Relaxed structures: MgCu2SiS4

In MgCu2SiS4, one Cu atom in 8 was replaced by Ga or As. All runs used one cell of 32 atoms, in which the atoms and the lattice relaxed.

Ga substituting for Cu in MgCu2SiS4 (Pmn21), 1 in 8, relaxed in HSE06:
32
Lattice="0.0626 -6.689 -6.2838 0.1284 6.6122 -6.204 7.5964 0.0002 -6.3612" pbc="T T T"
Cu 5.899 1.103 -15.713
S 5.717 -1.142 -14.95
Ga 1.358 -0.865 -12.659
Cu 5.618 -1.277 -12.633
Si 7.668 1.947 -12.46
Mg 4.086 2.331 -12.522
S 7.575 -2.404 -12.004
S 6.016 -5.579 -11.817
S 5.943 0.876 -11.79
S 3.724 -2.087 -11.574
S 7.471 3.859 -11.607
S 2.036 1.448 -11.481
Cu 5.808 1.079 -9.459
Si 4.017 4.436 -9.475
Si 3.873 -2.172 -9.434
Cu 2.102 1.194 -9.181
Mg 0.154 -2.445 -9.125
S 3.903 -4.223 -8.789
S 2.269 5.424 -8.803
S 5.638 -1.165 -8.722
S 4.042 2.428 -8.695
S 2.184 -1.118 -8.626
S 0.144 2.014 -8.249
Cu 5.842 -1.128 -6.401
Cu 1.929 -1.24 -6.289
Si 0.115 -4.463 -6.179
Mg 3.864 2.332 -6.213
S 1.868 0.989 -5.47
S 3.916 -2.041 -5.403
Mg 0.054 -2.4 -3.162
Cu 2.023 1.108 -3.141
S 0.128 1.96 -2.021

Ga substituting for Cu in MgCu2SiS4 (Pmn21), 1 in 8, relaxed in PBEsol:
32
Lattice="0.0972 -6.5152 -6.2013 0.1234 6.4666 -6.1513 7.5662 -0.0083 -6.3107" pbc="T T T"
Cu 5.908 1.121 -15.566
S 5.74 -1.037 -14.76
Cu 5.604 -1.256 -12.498
Mg 4.059 2.235 -12.425
Si 7.65 1.907 -12.329
S 7.572 -2.298 -11.928
S 5.996 -5.479 -11.668
S 5.927 0.833 -11.639
S 3.698 -1.949 -11.494
S 7.433 3.829 -11.466
S 2.029 1.345 -11.334
Si 3.885 -2.095 -9.353
Cu 5.818 1.041 -9.374
Si 4.038 4.337 -9.41
Cu 2.119 1.217 -9.082
Mg 0.205 -2.319 -8.95
S 3.921 -4.172 -8.738
S 2.298 5.314 -8.676
S 5.661 -1.112 -8.605
S 4.068 2.315 -8.641
S 2.228 -1.012 -8.486
S 0.175 1.953 -8.181
Ga 1.119 5.724 -6.432
Cu 5.833 -1.122 -6.336
Cu 1.934 -1.205 -6.227
Mg 3.841 2.289 -6.167
Si 0.132 -4.37 -6.113
S 3.905 -1.971 -5.401
S 1.872 0.941 -5.371
Mg 0.088 -2.319 -3.14
Cu 2.011 1.059 -3.095
S 0.138 1.875 -2.05

Ga substituting for Cu in MgCu2SiS4 (Pmn21), 1 in 8, relaxed in r2SCAN:
32
Lattice="0.0774 -6.5992 -6.2448 0.1196 6.5455 -6.1895 7.576 -0.0016 -6.3379" pbc="T T T"
Cu 5.888 1.121 -15.649
S 5.719 -1.08 -14.862
Cu 5.617 -1.256 -12.573
Mg 4.052 2.28 -12.484
Si 7.649 1.93 -12.404
S 7.581 -2.341 -11.962
S 5.99 -5.512 -11.739
S 5.923 0.863 -11.721
S 3.719 -2.019 -11.543
S 7.454 3.842 -11.539
S 2.012 1.379 -11.432
Si 4.02 4.397 -9.456
Si 3.871 -2.129 -9.401
Cu 5.798 1.062 -9.422
Cu 2.096 1.206 -9.159
Mg 0.174 -2.369 -9.049
S 3.901 -4.194 -8.762
S 2.278 5.384 -8.758
S 5.638 -1.131 -8.664
S 4.037 2.378 -8.683
S 2.198 -1.058 -8.562
S 0.152 1.995 -8.224
Cu 5.868 -1.106 -6.369
Ga 1.177 5.767 -6.432
Cu 1.946 -1.215 -6.268
Mg 3.84 2.307 -6.204
Si 0.115 -4.407 -6.148
S 3.922 -2.009 -5.405
S 1.864 0.966 -5.424
Mg 0.066 -2.348 -3.143
Cu 2.009 1.088 -3.124
S 0.122 1.929 -2.037

As substituting for Cu in MgCu2SiS4 (Pmn21), 1 in 8, relaxed in HSE06:
32
Lattice="-0.0091 -6.6209 -6.3679 -0.0045 6.545 -6.2901 7.488 -0.035 -6.3212" pbc="T T T"
Cu 5.537 1.105 -15.86
S 5.38 -1.138 -15.058
S 7.432 1.936 -14.72
Cu 5.532 -1.181 -12.741
Si 7.437 -4.446 -12.612
Si 7.444 1.954 -12.578
Mg 3.667 2.227 -12.49
S 7.423 -2.377 -12.05
S 5.675 -5.458 -11.906
S 5.71 0.972 -11.822
S 7.467 4.002 -11.84
S 1.614 1.202 -11.731
S 4.001 -2.27 -11.359
Mg 7.429 -2.426 -9.58
Cu 5.67 1.066 -9.489
Si 3.731 4.397 -9.538
Cu 1.856 1.206 -9.445
Mg 0.005 -2.294 -9.33
Si 3.808 -2.159 -9.249
S 1.959 5.451 -8.965
S 3.797 2.36 -8.888
S 3.732 -4.21 -8.66
S 2.061 -1.067 -8.676
S 5.553 -1.119 -8.587
Mg 3.546 2.344 -6.419
As 2.069 4.696 -6.434
Cu 1.88 -1.198 -6.345
Cu 5.737 -1.052 -6.269
S 1.681 1.004 -5.493
S 3.833 -2.032 -5.376
Cu 1.906 1.221 -3.16
S 0.007 2.067 -2.082

As substituting for Cu in MgCu2SiS4 (Pmn21), 1 in 8, relaxed in PBEsol:
32
Lattice="-0.0001 -6.4801 -6.295 -0.0342 6.3996 -6.2117 7.4315 -0.0596 -6.2332" pbc="T T T"
Cu 5.462 1.069 -15.641
S 5.313 -1.097 -14.831
S 7.354 1.812 -14.57
Cu 5.481 -1.177 -12.577
Si 7.366 -4.381 -12.455
Si 7.374 1.904 -12.419
Mg 3.593 2.129 -12.306
S 7.389 -2.291 -11.942
S 5.609 -5.394 -11.709
S 7.405 3.981 -11.74
S 5.644 0.907 -11.639
S 1.539 1.085 -11.572
S 4.061 -2.27 -11.206
Mg 7.326 -2.404 -9.481
Cu 5.624 1.018 -9.37
Si 3.662 4.283 -9.403
Mg -0.007 -2.208 -9.256
Cu 1.814 1.173 -9.342
Si 3.791 -2.124 -9.112
S 3.75 2.218 -8.817
S 3.694 -4.201 -8.557
S 2.041 -1.007 -8.547
S 5.522 -1.068 -8.416
Mg 3.513 2.241 -6.354
As 2.128 4.614 -6.394
Cu 1.886 -1.154 -6.28
Cu 5.708 -1.069 -6.151
S 1.651 0.956 -5.379
S 3.79 -1.959 -5.33
Cu 1.871 1.19 -3.113
S 1.913 -1.047 -2.613
S -0.01 1.997 -2.098

As substituting for Cu in MgCu2SiS4 (Pmn21), 1 in 8, relaxed in r2SCAN:
32
Lattice="-0.0094 -6.5458 -6.3347 -0.0076 6.4738 -6.2605 7.4742 -0.0347 -6.2878" pbc="T T T"
Cu 5.527 1.091 -15.776
S 5.365 -1.107 -14.962
S 7.411 1.895 -14.662
Cu 5.527 -1.163 -12.679
Si 7.421 -4.4 -12.547
Si 7.42 1.94 -12.514
Mg 3.653 2.185 -12.436
S 7.42 -2.317 -12.01
S 5.66 -5.416 -11.82
S 7.431 4.001 -11.797
S 5.691 0.951 -11.74
S 1.602 1.187 -11.643
S 4.035 -2.231 -11.306
Mg 7.401 -2.392 -9.542
Si 3.719 4.346 -9.49
Cu 5.66 1.051 -9.439
Cu 1.849 1.195 -9.384
Mg 0.003 -2.251 -9.3
Si 3.808 -2.131 -9.203
S 1.942 5.407 -8.914
S 3.789 2.299 -8.849
S 3.72 -4.199 -8.635
S 2.057 -1.035 -8.62
S 5.546 -1.086 -8.515
Mg 3.544 2.308 -6.38
As 2.082 4.656 -6.416
Cu 1.882 -1.169 -6.324
Cu 5.724 -1.056 -6.224
S 3.813 -1.991 -5.363
S 1.672 0.987 -5.448
Cu 1.896 1.199 -3.15
S 0.007 2.023 -2.091

As substituting for Cu in MgCu2SiS4 (Pmn21), 1 in 8, relaxed in r2SCAN+D3(BJ)-ATM:
32
Lattice="-0.0045 -6.5092 -6.3236 -0.0254 6.4262 -6.2376 7.4319 -0.0533 -6.263" pbc="T T T"
Cu 5.473 1.064 -15.726
S 5.319 -1.123 -14.915
S 7.356 1.851 -14.614
Cu 5.48 -1.177 -12.642
Si 7.372 -4.392 -12.511
Si 7.375 1.913 -12.473
Mg 3.611 2.137 -12.382
S 7.377 -2.316 -11.978
S 5.614 -5.399 -11.784
S 7.408 3.977 -11.769
S 5.651 0.927 -11.696
S 1.56 1.144 -11.608
S 4.016 -2.242 -11.254
Mg 7.338 -2.406 -9.522
Si 3.675 4.296 -9.459
Cu 5.626 1.024 -9.408
Cu 1.823 1.169 -9.362
Mg -0.005 -2.233 -9.292
Si 3.785 -2.135 -9.161
S 3.757 2.255 -8.823
S 3.696 -4.198 -8.594
S 2.037 -1.039 -8.589
S 5.519 -1.094 -8.474
Mg 3.524 2.286 -6.362
As 2.098 4.634 -6.416
Cu 1.879 -1.163 -6.304
Cu 5.709 -1.066 -6.193
S 1.661 0.979 -5.427
S 3.796 -1.995 -5.349
Cu 1.879 1.184 -3.137
S 1.921 -1.074 -2.658
S 0.001 2.015 -2.086
